Relaxed structures: Ni15Sn4Sb

The amount of Bi in Ni15Sn4Sb was varied, by putting it in place of one Sn atom (site 1 of 2) in cells of 40 and 20 atoms. In each cell the atoms and the lattice relaxed.

Ni15Sn4Sb (P4/mmm), relaxed in HISS:
{"group": "P4/mmm", "cell": {"a": 3.661, "c": 18.302}, "sites": [["Ni", "1a", 0, 0, 0], ["Ni", "2e", 0, 0.5, 0.5], ["Ni", "2g", 0, 0, 0.1982], ["Ni", "2g", 0, 0, 0.3995], ["Ni", "4i", 0, 0.5, 0.0985], ["Ni", "4i", 0, 0.5, 0.2997], ["Sb", "1c", 0.5, 0.5, 0], ["Sn", "2h", 0.5, 0.5, 0.201], ["Sn", "2h", 0.5, 0.5, 0.4003]]}

Bi substituting for Sn (site 1 of 2) in Ni15Sn4Sb (P4/mmm), 12.5% Bi, relaxed in r2SCAN:
{"group": "I4mm", "cell": {"a": 5.232, "c": 36.946}, "sites": [["Bi", "2a", 0, 0, 0.1006], ["Ni", "4b", 0, 0.5, 0.0991], ["Ni", "4b", 0, 0.5, 0.2003], ["Ni", "4b", 0, 0.5, 0.3003], ["Ni", "4b", 0, 0.5, 0.4004], ["Ni", "4b", 0, 0.5, 0.4996], ["Ni", "8c", 0.2463, 0.2463, 0.651], ["Ni", "8c", 0.2466, 0.2466, 0.5485], ["Ni", "8c", 0.2492, 0.2492, 0.2505], ["Ni", "8c", 0.2495, 0.2495, 0.95], ["Ni", "8c", 0.2499, 0.2499, 0.8501], ["Sb", "2a", 0, 0, 0.4986], ["Sb", "2a", 0, 0, 0.9995], ["Sn", "2a", 0, 0, 0.2006], ["Sn", "2a", 0, 0, 0.3003], ["Sn", "2a", 0, 0, 0.3994], ["Sn", "2a", 0, 0, 0.6003], ["Sn", "2a", 0, 0, 0.7016], ["Sn", "2a", 0, 0, 0.8001], ["Sn", "2a", 0, 0, 0.8993]]}

Bi substituting for Sn (site 1 of 2) in Ni15Sn4Sb (P4/mmm), 12.5% Bi, relaxed in PBEsol:
{"group": "I4mm", "cell": {"a": 5.216, "c": 36.831}, "sites": [["Bi", "2a", 0, 0, 0.1005], ["Ni", "4b", 0, 0.5, 0.0991], ["Ni", "4b", 0, 0.5, 0.2002], ["Ni", "4b", 0, 0.5, 0.3003], ["Ni", "4b", 0, 0.5, 0.4005], ["Ni", "4b", 0, 0.5, 0.4996], ["Ni", "8c", 0.2464, 0.2464, 0.6509], ["Ni", "8c", 0.2467, 0.2467, 0.5486], ["Ni", "8c", 0.2492, 0.2492, 0.2505], ["Ni", "8c", 0.2495, 0.2495, 0.95], ["Ni", "8c", 0.2499, 0.2499, 0.8501], ["Sb", "2a", 0, 0, 0.4986], ["Sb", "2a", 0, 0, 0.9995], ["Sn", "2a", 0, 0, 0.2006], ["Sn", "2a", 0, 0, 0.3003], ["Sn", "2a", 0, 0, 0.3994], ["Sn", "2a", 0, 0, 0.6003], ["Sn", "2a", 0, 0, 0.7015], ["Sn", "2a", 0, 0, 0.8001], ["Sn", "2a", 0, 0, 0.8993]]}

Bi substituting for Sn (site 1 of 2) in Ni15Sn4Sb (P4/mmm), 25% Bi, relaxed in r2SCAN:
20
Lattice="3.7103 0 0 0 3.7103 0 0 0 18.5173" pbc="T T T"
Ni 1.855 0 1.755
Ni 0 1.855 1.755
Ni 0 0 3.662
Bi 1.855 1.855 3.721
Ni 1.855 0 5.633
Ni 0 1.855 5.633
Ni 0 0 7.439
Sn 1.855 1.855 7.485
Ni 1.855 0 9.295
Ni 0 1.855 9.295
Ni 0 0 11.131
Sn 1.855 1.855 11.13
Ni 1.855 0 12.966
Ni 0 1.855 12.966
Ni 0 0 14.822
Sn 1.855 1.855 14.779
Ni 1.855 0 16.648
Ni 0 1.855 16.648
Sb 1.855 1.855 18.446
Ni 0 0 18.482

Bi substituting for Sn (site 1 of 2) in Ni15Sn4Sb (P4/mmm), 25% Bi, relaxed in PBEsol:
20
Lattice="3.6982 0 0 0 3.6982 0 0 0 18.4546" pbc="T T T"
Ni 1.849 0 1.752
Ni 0 1.849 1.752
Ni 0 0 3.65
Bi 1.849 1.849 3.708
Ni 1.849 0 5.61
Ni 0 1.849 5.61
Ni 0 0 7.411
Sn 1.849 1.849 7.457
Ni 1.849 0 9.263
Ni 0 1.849 9.263
Ni 0 0 11.093
Sn 1.849 1.849 11.092
Ni 1.849 0 12.922
Ni 0 1.849 12.922
Sn 1.849 1.849 14.73
Ni 0 0 14.773
Ni 1.849 0 16.593
Ni 0 1.849 16.593
Ni 0 0 18.421
Sb 1.849 1.849 18.386

Bi substituting for Sn (site 1 of 2) in Ni15Sn4Sb (P4/mmm), 25% Bi, relaxed in HISS:
20
Lattice="3.683 0 0 0 3.683 0 0 0 18.3478" pbc="T T T"
Ni 1.841 0 1.743
Ni 0 1.841 1.743
Ni 0 0 3.624
Bi 1.841 1.841 3.683
Ni 1.841 0 5.562
Ni 0 1.841 5.562
Ni 0 0 7.36
Sn 1.841 1.841 7.412
Ni 1.841 0 9.205
Ni 0 1.841 9.205
Ni 0 0 11.028
Sn 1.841 1.841 11.028
Ni 1.841 0 12.851
Ni 0 1.841 12.851
Sn 1.841 1.841 14.646
Ni 0 0 14.696
Ni 1.841 0 16.511
Ni 0 1.841 16.511
Ni 0 0 18.324
Sb 1.841 1.841 18.28

Bi substituting for Sn (site 1 of 2) in Ni15Sn4Sb (P4/mmm), 25% Bi, relaxed in HSE06:
20
Lattice="3.7042 0 0 0 3.7042 0 0 0 18.4641" pbc="T T T"
Ni 1.852 0 1.754
Ni 0 1.852 1.754
Ni 0 0 3.648
Bi 1.852 1.852 3.707
Ni 1.852 0 5.6
Ni 0 1.852 5.6
Ni 0 0 7.408
Sn 1.852 1.852 7.459
Ni 1.852 0 9.263
Ni 0 1.852 9.263
Ni 0 0 11.098
Sn 1.852 1.852 11.098
Ni 1.852 0 12.932
Ni 0 1.852 12.932
Sn 1.852 1.852 14.739
Ni 0 0 14.788
Ni 1.852 0 16.614
Ni 0 1.852 16.614
Ni 0 0 18.439
Sb 1.852 1.852 18.396
